Crystal record: RhZn2Ga (P4/mmm)

RhZn2Ga was built from RhCu2Ga (P4/mmm) by replacing Cu by Zn.

Structure relaxed by r2SCAN in our DFT code. Relaxed separately: PBEsol (our DFT code).

Computing times, on virtual CPUs of a shared AMD EPYC server
Method | k-points | One run
r2SCAN (our DFT code) | 11×11×10 | 38 s on 1 CPU
PBEsol (our DFT code) | 11×11×10 | 29 s on 1 CPU
r2SCAN-L (VASP) | 11×11×10 | not given
SCAN (GPAW) | 11×11×10 | not given
HSE06 (our DFT code) | 9×9×8 | 22 s on 4 CPUs
One run is the wall time to compute the 4-atom cell from scratch, at fixed geometry with those k-points, plus any analysis of its bands, orbitals and charges, which differs between methods.

The plasma energy is the unscreened one, from the bands' slopes on the Fermi surface, which was sampled on a fine grid of its own, and not on the k-mesh. It is not the plasmon's energy, which is shifted by transitions between bands. Among metals that have been measured, Drude fits to optical data mostly come within 10% of such values for simple and noble metals. They are up to about 40% lower for transition metals and their compounds, and lower still for strongly correlated ones. The mean over directions is a root mean square. The resistivity is only the part that phonons cause in a perfect, ordered crystal, by the Boltzmann equation with harmonic phonons and no thermal expansion. In tests, half of 74 compounds measured 1.1 to 2 times r2SCAN's value, or 1.2 to 2.1 times PBEsol's, in part from their defects. A quarter measured more, carbides often several times as much, and a few about a third less than was computed. The mean over directions is the inverse of the mean conductivity, and is near a polycrystal's value.

The crystal is tetragonal (P4/mmm). Its primitive cell in JSON:
{"lattice_angstrom": [[3.755, 0.0, 0.0], [0.0, 3.755, 0.0], [0.0, 0.0, 3.893]], "species": ["Zn", "Zn", "Ga", "Rh"], "fractional": [[0.0, 0.5, 0.5], [0.5, 0.0, 0.5], [0.5, 0.5, 0.0], [0.0, 0.0, 0.0]]}

At 0 K, r2SCAN finds no imaginary vibration in a supercell of 192 atoms.

Formation energy (eV/atom): r2SCAN gives −0.338, PBEsol gives −0.322
Volume per atom (Å³): r2SCAN gives 13.72, PBEsol gives 13.56
Resistivity from phonons at 300 K (mean over directions), in μΩ cm: r2SCAN gives 22.0, PBEsol gives 22.4
Drude plasma energy (mean over directions), in eV: r2SCAN gives 7.31, PBEsol gives 7.13

It has no band gap in r2SCAN. It has none in HSE06 either.